Relaxed structures: Ti6GaAl5

Films of Ti6GaAl5 with (001) faces were cut to different thicknesses. Each has the bulk's composition, and bare surfaces. Indices refer to the conventional cell of the ordered crystal (C2/m). On the tetragonal axes of the simpler crystal in which Al and Ga aren't told apart, (001) is of the type {110}. The in-plane lattice was held at the bulk's, and all atoms relaxed.

The (001) surface of Ti6GaAl5 (C2/m), 5.9 Å film, relaxed in PBEsol:
12
Lattice="5.6348 0.0001 0 -0.0951 5.634 0 0 0 16.9511" pbc="T T F"
Al 2.083 2.119 6.5
Al 4.837 4.92 6.5
Ti 4.904 2.099 6.562
Ti 2.016 4.939 6.562
Ga 0.69 0.702 8.476
Ti 3.508 0.702 8.476
Ti 0.643 3.519 8.476
Al 3.46 3.519 8.476
Ti 4.904 2.099 10.389
Ti 2.016 4.939 10.389
Al 2.083 2.119 10.451
Al 4.837 4.92 10.451

The (001) surface of Ti6GaAl5 (C2/m), 11.8 Å film, relaxed in PBEsol:
24
Lattice="5.6348 0.0001 0 -0.0951 5.634 0 0 0 22.8688" pbc="T T F"
Al 2.077 2.113 6.512
Al 4.839 4.922 6.509
Ti 4.902 2.098 6.567
Ti 2.015 4.936 6.567
Al 3.458 3.517 8.444
Ga 0.69 0.701 8.462
Ti 3.508 0.699 8.503
Ti 0.64 3.519 8.503
Al 2.079 2.114 10.452
Ti 4.893 2.107 10.462
Ti 2.024 4.928 10.462
Al 4.838 4.92 10.453
Al 0.683 0.694 12.417
Ti 3.504 0.702 12.407
Ti 0.643 3.515 12.407
Al 3.463 3.522 12.415
Ga 2.072 2.107 14.406
Ti 4.889 2.11 14.366
Ti 2.027 4.924 14.366
Al 4.844 4.926 14.425
Ti 3.495 0.71 16.302
Ti 0.651 3.506 16.302
Al 0.684 0.696 16.357
Al 3.462 3.521 16.359

The (001) surface of Ti6GaAl5 (C2/m), 17.8 Å film, relaxed in PBEsol:
36
Lattice="5.6348 0.0001 0 -0.0951 5.634 0 0 0 28.7864" pbc="T T F"
Al 2.076 2.111 6.516
Al 4.838 4.92 6.515
Ti 4.9 2.097 6.568
Ti 2.013 4.935 6.568
Al 3.457 3.516 8.443
Ga 0.687 0.699 8.462
Ti 3.503 0.7 8.498
Ti 0.641 3.514 8.498
Al 2.078 2.113 10.458
Ti 4.892 2.105 10.455
Ti 2.022 4.926 10.455
Al 4.836 4.918 10.461
Al 0.682 0.693 12.425
Ti 3.5 0.702 12.415
Ti 0.643 3.511 12.415
Al 3.461 3.52 12.425
Ga 2.071 2.106 14.393
Ti 4.889 2.107 14.393
Ti 2.024 4.923 14.393
Al 4.841 4.924 14.393
Al 0.681 0.693 16.362
Ti 3.499 0.702 16.371
Ti 0.643 3.511 16.371
Al 3.461 3.52 16.361
Al 2.065 2.1 18.328
Ti 4.886 2.108 18.331
Ti 2.026 4.92 18.331
Al 4.846 4.929 18.326
Al 0.685 0.697 20.343
Ti 3.502 0.699 20.288
Ti 0.639 3.513 20.288
Ga 3.456 3.514 20.325
Ti 4.877 2.116 22.218
Ti 2.034 4.912 22.218
Al 2.067 2.102 22.271
Al 4.844 4.927 22.271
